Relaxed structures: BaPd2Al3

In BaPd2Al3, one Pd atom in 12 was replaced by Ni, Cu or Ag. All runs used one cell of 36 atoms, in which the atoms and the lattice relaxed.

BaPd2Al3 (P6/mmm), relaxed in r2SCAN:
{"group": "P6/mmm", "cell": {"a": 5.788, "c": 4.149}, "sites": [["Al", "3g", 0, 0.5, 0.5], ["Ba", "1a", 0, 0, 0], ["Pd", "2c", "1/3", "2/3", 0]]}

BaPd2Al3 (P6/mmm), relaxed in PBEsol:
{"group": "P6/mmm", "cell": {"a": 5.778, "c": 4.066}, "sites": [["Al", "3g", 0, 0.5, 0.5], ["Ba", "1a", 0, 0, 0], ["Pd", "2c", "1/3", "2/3", 0]]}

BaPd2Al3 (P6/mmm), relaxed in r2SCAN+rVV10:
{"group": "P6/mmm", "cell": {"a": 5.757, "c": 4.15}, "sites": [["Al", "3g", 0, 0.5, 0.5], ["Ba", "1a", 0, 0, 0], ["Pd", "2c", "1/3", "2/3", 0]]}

BaPd2Al3 (P6/mmm), relaxed in HSE06:
{"group": "P6/mmm", "cell": {"a": 5.887, "c": 4.03}, "sites": [["Al", "3g", 0, 0.5, 0.5], ["Ba", "1a", 0, 0, 0], ["Pd", "2c", "1/3", "2/3", 0]]}

BaPd2Al3 (P6/mmm), relaxed in HISS:
{"group": "P6/mmm", "cell": {"a": 5.88, "c": 4.031}, "sites": [["Al", "3g", 0, 0.5, 0.5], ["Ba", "1a", 0, 0, 0], ["Pd", "2c", "1/3", "2/3", 0]]}

Ni substituting for Pd in BaPd2Al3 (P6/mmm), 1 in 12, relaxed in r2SCAN:
{"group": "R32", "cell": {"a": 10.061, "c": 24.569}, "sites": [["Al", "18f", 0.0002, 0.1622, 0.5812], ["Al", "18f", 0.0007, 0.168, 0.9171], ["Al", "18f", 0.001, 0.1674, 0.7502], ["Ba", "9d", 0, 0.6658, 0], ["Ba", "9e", 0, 0.669, 0.5], ["Ni", "3b", 0, 0, 0.5], ["Pd", "3a", 0, 0, 0], ["Pd", "6c", 0, 0, 0.1662], ["Pd", "6c", 0, 0, 0.3324], ["Pd", "9d", 0, 0.3356, 0], ["Pd", "9e", 0, 0.3352, 0.5]]}

Ni substituting for Pd in BaPd2Al3 (P6/mmm), 1 in 12, relaxed in PBEsol:
{"group": "R32", "cell": {"a": 10.034, "c": 24.127}, "sites": [["Al", "18f", 0.0002, 0.1627, 0.0811], ["Al", "18f", 0.0005, 0.1679, 0.4172], ["Al", "18f", 0.0008, 0.167, 0.2501], ["Ba", "9d", 0, 0.6692, 0], ["Ba", "9e", 0, 0.6661, 0.5], ["Ni", "3a", 0, 0, 0], ["Pd", "3b", 0, 0, 0.5], ["Pd", "6c", 0, 0, 0.1672], ["Pd", "6c", 0, 0, 0.3338], ["Pd", "9d", 0, 0.3364, 0], ["Pd", "9e", 0, 0.3367, 0.5]]}

Ni substituting for Pd in BaPd2Al3 (P6/mmm), 1 in 12, relaxed in r2SCAN+rVV10:
{"group": "R32", "cell": {"a": 9.998, "c": 24.62}, "sites": [["Al", "18f", 0.0002, 0.1627, 0.5812], ["Al", "18f", 0.0006, 0.1677, 0.917], ["Al", "18f", 0.0009, 0.1672, 0.7501], ["Ba", "9d", 0, 0.6659, 0], ["Ba", "9e", 0, 0.669, 0.5], ["Ni", "3b", 0, 0, 0.5], ["Pd", "3a", 0, 0, 0], ["Pd", "6c", 0, 0, 0.1664], ["Pd", "6c", 0, 0, 0.3328], ["Pd", "9d", 0, 0.3356, 0], ["Pd", "9e", 0, 0.3353, 0.5]]}

Ni substituting for Pd in BaPd2Al3 (P6/mmm), 1 in 12, relaxed in HSE06:
{"group": "R32", "cell": {"a": 10.225, "c": 23.891}, "sites": [["Al", "18f", 0.0003, 0.1618, 0.0807], ["Al", "18f", 0.0011, 0.1685, 0.4174], ["Al", "18f", 0.0016, 0.1677, 0.2502], ["Ba", "9d", 0, 0.669, 0], ["Ba", "9e", 0, 0.6658, 0.5], ["Ni", "3a", 0, 0, 0], ["Pd", "3b", 0, 0, 0.5], ["Pd", "6c", 0, 0, 0.1678], ["Pd", "6c", 0, 0, 0.3338], ["Pd", "9d", 0, 0.3366, 0], ["Pd", "9e", 0, 0.3373, 0.5]]}

Ni substituting for Pd in BaPd2Al3 (P6/mmm), 1 in 12, relaxed in HISS:
{"group": "R32", "cell": {"a": 10.22, "c": 23.857}, "sites": [["Al", "18f", 0.0003, 0.1615, 0.5804], ["Al", "18f", 0.0011, 0.1686, 0.9174], ["Al", "18f", 0.0016, 0.1678, 0.7502], ["Ba", "9d", 0, 0.6656, 0], ["Ba", "9e", 0, 0.6689, 0.5], ["Ni", "3b", 0, 0, 0.5], ["Pd", "3a", 0, 0, 0], ["Pd", "6c", 0, 0, 0.1661], ["Pd", "6c", 0, 0, 0.3321], ["Pd", "9d", 0, 0.3372, 0], ["Pd", "9e", 0, 0.337, 0.5]]}

Cu substituting for Pd in BaPd2Al3 (P6/mmm), 1 in 12, relaxed in r2SCAN:
{"group": "R32", "cell": {"a": 10.003, "c": 24.919}, "sites": [["Al", "18f", 0, 0.1638, 0.0836], ["Al", "18f", 0.0006, 0.1674, 0.4166], ["Al", "18f", 0.0006, 0.1683, 0.2503], ["Ba", "9d", 0, 0.67, 0], ["Ba", "9e", 0, 0.6658, 0.5], ["Cu", "3a", 0, 0, 0], ["Pd", "3b", 0, 0, 0.5], ["Pd", "6c", 0, 0, 0.169], ["Pd", "6c", 0, 0, 0.3335], ["Pd", "9d", 0, 0.3343, 0], ["Pd", "9e", 0, 0.3318, 0.5]]}

Cu substituting for Pd in BaPd2Al3 (P6/mmm), 1 in 12, relaxed in PBEsol:
{"group": "R32", "cell": {"a": 9.977, "c": 24.461}, "sites": [["Al", "18f", 0, 0.164, 0.0835], ["Al", "18f", 0.0004, 0.1673, 0.4166], ["Al", "18f", 0.0004, 0.168, 0.2503], ["Ba", "9d", 0, 0.6701, 0], ["Ba", "9e", 0, 0.6659, 0.5], ["Cu", "3a", 0, 0, 0], ["Pd", "3b", 0, 0, 0.5], ["Pd", "6c", 0, 0, 0.1687], ["Pd", "6c", 0, 0, 0.3335], ["Pd", "9d", 0, 0.3348, 0], ["Pd", "9e", 0, 0.3321, 0.5]]}

Cu substituting for Pd in BaPd2Al3 (P6/mmm), 1 in 12, relaxed in r2SCAN+rVV10:
{"group": "R32", "cell": {"a": 9.951, "c": 24.927}, "sites": [["Al", "18f", 0, 0.164, 0.5835], ["Al", "18f", 0.0005, 0.1673, 0.9166], ["Al", "18f", 0.0005, 0.168, 0.7503], ["Ba", "9d", 0, 0.6658, 0], ["Ba", "9e", 0, 0.6699, 0.5], ["Cu", "3b", 0, 0, 0.5], ["Pd", "3a", 0, 0, 0], ["Pd", "6c", 0, 0, 0.1665], ["Pd", "6c", 0, 0, 0.3312], ["Pd", "9d", 0, 0.3319, 0], ["Pd", "9e", 0, 0.3343, 0.5]]}

Cu substituting for Pd in BaPd2Al3 (P6/mmm), 1 in 12, relaxed in HSE06:
{"group": "R32", "cell": {"a": 10.104, "c": 24.535}, "sites": [["Al", "18f", 0.0001, 0.1623, 0.0844], ["Al", "18f", 0.001, 0.1676, 0.4165], ["Al", "18f", 0.0011, 0.1704, 0.2507], ["Ba", "9d", 0, 0.6707, 0], ["Ba", "9e", 0, 0.6658, 0.5], ["Cu", "3a", 0, 0, 0], ["Pd", "3b", 0, 0, 0.5], ["Pd", "6c", 0, 0, 0.1714], ["Pd", "6c", 0, 0, 0.3333], ["Pd", "9d", 0, 0.3335, 0], ["Pd", "9e", 0, 0.3313, 0.5]]}

Cu substituting for Pd in BaPd2Al3 (P6/mmm), 1 in 12, relaxed in HISS:
{"group": "R32", "cell": {"a": 10.089, "c": 24.557}, "sites": [["Al", "18f", 0.0003, 0.1618, 0.0845], ["Al", "18f", 0.001, 0.1676, 0.4165], ["Al", "18f", 0.0012, 0.1709, 0.2508], ["Ba", "9d", 0, 0.6708, 0], ["Ba", "9e", 0, 0.6658, 0.5], ["Cu", "3a", 0, 0, 0], ["Pd", "3b", 0, 0, 0.5], ["Pd", "6c", 0, 0, 0.1719], ["Pd", "6c", 0, 0, 0.3332], ["Pd", "9d", 0, 0.3336, 0], ["Pd", "9e", 0, 0.3312, 0.5]]}

Ag substituting for Pd in BaPd2Al3 (P6/mmm), 1 in 12, relaxed in r2SCAN:
{"group": "R32", "cell": {"a": 9.99, "c": 25.202}, "sites": [["Ag", "3a", 0, 0, 0], ["Al", "18f", 0, 0.1665, 0.4163], ["Al", "18f", 0.0001, 0.1677, 0.7496], ["Al", "18f", 0.0002, 0.168, 0.9138], ["Ba", "9d", 0, 0.6668, 0], ["Ba", "9e", 0, 0.6667, 0.5], ["Pd", "3b", 0, 0, 0.5], ["Pd", "6c", 0, 0, 0.1689], ["Pd", "6c", 0, 0, 0.3335], ["Pd", "9d", 0, 0.3312, 0], ["Pd", "9e", 0, 0.3295, 0.5]]}

Ag substituting for Pd in BaPd2Al3 (P6/mmm), 1 in 12, relaxed in PBEsol:
{"group": "R32", "cell": {"a": 9.957, "c": 24.752}, "sites": [["Ag", "3b", 0, 0, 0.5], ["Al", "18f", 0.0001, 0.1665, 0.0838], ["Al", "18f", 0.0002, 0.1679, 0.4139], ["Al", "18f", 0.0002, 0.1678, 0.2496], ["Ba", "9d", 0, 0.6666, 0], ["Ba", "9e", 0, 0.6666, 0.5], ["Pd", "3a", 0, 0, 0], ["Pd", "6c", 0, 0, 0.1666], ["Pd", "6c", 0, 0, 0.3314], ["Pd", "9d", 0, 0.329, 0], ["Pd", "9e", 0, 0.3308, 0.5]]}

Ag substituting for Pd in BaPd2Al3 (P6/mmm), 1 in 12, relaxed in r2SCAN+rVV10:
{"group": "R32", "cell": {"a": 9.939, "c": 25.194}, "sites": [["Ag", "3a", 0, 0, 0], ["Al", "18f", 0, 0.1666, 0.5836], ["Al", "18f", 0.0001, 0.1676, 0.7496], ["Al", "18f", 0.0002, 0.168, 0.9139], ["Ba", "9d", 0, 0.6667, 0], ["Ba", "9e", 0, 0.6666, 0.5], ["Pd", "3b", 0, 0, 0.5], ["Pd", "6c", 0, 0, 0.1687], ["Pd", "6c", 0, 0, 0.3336], ["Pd", "9d", 0, 0.3312, 0], ["Pd", "9e", 0, 0.3296, 0.5]]}

Ag substituting for Pd in BaPd2Al3 (P6/mmm), 1 in 12, relaxed in HSE06:
{"group": "R32", "cell": {"a": 10.028, "c": 25.058}, "sites": [["Ag", "3a", 0, 0, 0], ["Al", "18f", 0.0001, 0.1666, 0.5837], ["Al", "18f", 0.0002, 0.1674, 0.9133], ["Al", "18f", 0.0002, 0.1684, 0.7494], ["Ba", "9d", 0, 0.6671, 0], ["Ba", "9e", 0, 0.6667, 0.5], ["Pd", "3b", 0, 0, 0.5], ["Pd", "6c", 0, 0, 0.1698], ["Pd", "6c", 0, 0, 0.3336], ["Pd", "9d", 0, 0.3313, 0], ["Pd", "9e", 0, 0.329, 0.5]]}

Ag substituting for Pd in BaPd2Al3 (P6/mmm), 1 in 12, relaxed in HISS:
{"group": "R32", "cell": {"a": 9.991, "c": 25.188}, "sites": [["Ag", "3b", 0, 0, 0.5], ["Al", "18f", 0.0001, 0.1673, 0.4133], ["Al", "18f", 0.0001, 0.1667, 0.0837], ["Al", "18f", 0.0002, 0.1684, 0.2494], ["Ba", "9d", 0, 0.6668, 0], ["Ba", "9e", 0, 0.667, 0.5], ["Pd", "3a", 0, 0, 0], ["Pd", "6c", 0, 0, 0.1664], ["Pd", "6c", 0, 0, 0.3302], ["Pd", "9d", 0, 0.3294, 0], ["Pd", "9e", 0, 0.3313, 0.5]]}
